Relaxed structures: Ba2BiTaO6

In Ba2BiTaO6, every Bi atom was replaced by Fe, Ru or La. Each began in the structure of Ba2BiTaO6, and the atoms and the lattice relaxed within its symmetry.

Ba2FeTaO6 (Fm-3m), spin-polarized, relaxed in PBEsol (Quantum ESPRESSO):
{"group": "Fm-3m", "cell": {"a": 8.074}, "sites": [["Ba", "8c", 0.25, 0.25, 0.25], ["Fe", "4b", 0, 0, 0.5], ["O", "24e", 0, 0, 0.2465], ["Ta", "4a", 0, 0, 0]]}
